Relaxed structures: Mo3ReS6Se2

Biaxial strain was applied to Mo3ReS6Se2 in the (100) plane. Positive strain is tensile. Indices refer to the conventional cell of the ordered crystal (Cm). The atoms and the rest of the lattice relaxed, so that the only stress is the imposed one.

Mo3ReS6Se2 (Cm), -0.75% biaxial strain in the (100) plane, relaxed in PBE+D3(BJ) (VASP):
{"group": "Cm", "cell": {"a": 25.131, "b": 3.136, "c": 5.469, "beta": 102.27}, "sites": [["Mo", "2a", 0.1239, 0.5, 0.9385], ["Mo", "2a", 0.3734, 0, 0.0357], ["Mo", "2a", 0.3736, 0.5, 0.5403], ["Re", "2a", 0.1236, 0, 0.4805], ["S", "2a", 0.0571, 0, 0.7295], ["S", "2a", 0.0635, 0.5, 0.2318], ["S", "2a", 0.1905, 0, 0.8583], ["S", "2a", 0.3095, 0, 0.6425], ["S", "2a", 0.3104, 0.5, 0.1439], ["S", "2a", 0.4373, 0, 0.7679], ["Se", "2a", 0.193, 0.5, 0.3572], ["Se", "2a", 0.4443, 0.5, 0.2741]]}

Mo3ReS6Se2 (Cm), -1.5% biaxial strain in the (100) plane, relaxed in PBE+D3(BJ) (VASP):
{"group": "Cm", "cell": {"a": 25.206, "b": 3.112, "c": 5.428, "beta": 102.15}, "sites": [["Mo", "2a", 0.1239, 0.5, 0.9394], ["Mo", "2a", 0.3734, 0, 0.0359], ["Mo", "2a", 0.3736, 0.5, 0.5401], ["Re", "2a", 0.1235, 0, 0.4795], ["S", "2a", 0.057, 0, 0.7292], ["S", "2a", 0.0631, 0.5, 0.2313], ["S", "2a", 0.1907, 0, 0.8584], ["S", "2a", 0.3094, 0, 0.6424], ["S", "2a", 0.3102, 0.5, 0.1436], ["S", "2a", 0.4374, 0, 0.7681], ["Se", "2a", 0.1934, 0.5, 0.3577], ["Se", "2a", 0.4444, 0.5, 0.2743]]}

Mo3ReS6Se2 (Cm), -2.25% biaxial strain in the (100) plane, relaxed in PBE+D3(BJ) (VASP):
{"group": "Cm", "cell": {"a": 25.283, "b": 3.088, "c": 5.387, "beta": 102.03}, "sites": [["Mo", "2a", 0.1239, 0.5, 0.9406], ["Mo", "2a", 0.3734, 0, 0.0363], ["Mo", "2a", 0.3736, 0.5, 0.5401], ["Re", "2a", 0.1235, 0, 0.4781], ["S", "2a", 0.0569, 0, 0.7288], ["S", "2a", 0.0627, 0.5, 0.2308], ["S", "2a", 0.1907, 0, 0.8583], ["S", "2a", 0.3093, 0, 0.6424], ["S", "2a", 0.31, 0.5, 0.1435], ["S", "2a", 0.4375, 0, 0.7685], ["Se", "2a", 0.1939, 0.5, 0.3581], ["Se", "2a", 0.4446, 0.5, 0.2746]]}

Mo3ReS6Se2 (Cm), -2.25% biaxial strain in the (100) plane, other dimensions held, relaxed in PBE+D3(BJ) (VASP):
{"group": "Cm", "cell": {"a": 25.032, "b": 3.088, "c": 5.387, "beta": 102.12}, "sites": [["Mo", "2a", 0.1239, 0.5, 0.9406], ["Mo", "2a", 0.3734, 0, 0.0364], ["Mo", "2a", 0.3736, 0.5, 0.5402], ["Re", "2a", 0.1235, 0, 0.4777], ["S", "2a", 0.0564, 0, 0.7284], ["S", "2a", 0.0621, 0.5, 0.2301], ["S", "2a", 0.1913, 0, 0.8585], ["S", "2a", 0.3087, 0, 0.6422], ["S", "2a", 0.3094, 0.5, 0.1432], ["S", "2a", 0.4382, 0, 0.7691], ["Se", "2a", 0.1945, 0.5, 0.3584], ["Se", "2a", 0.4452, 0.5, 0.2752]]}
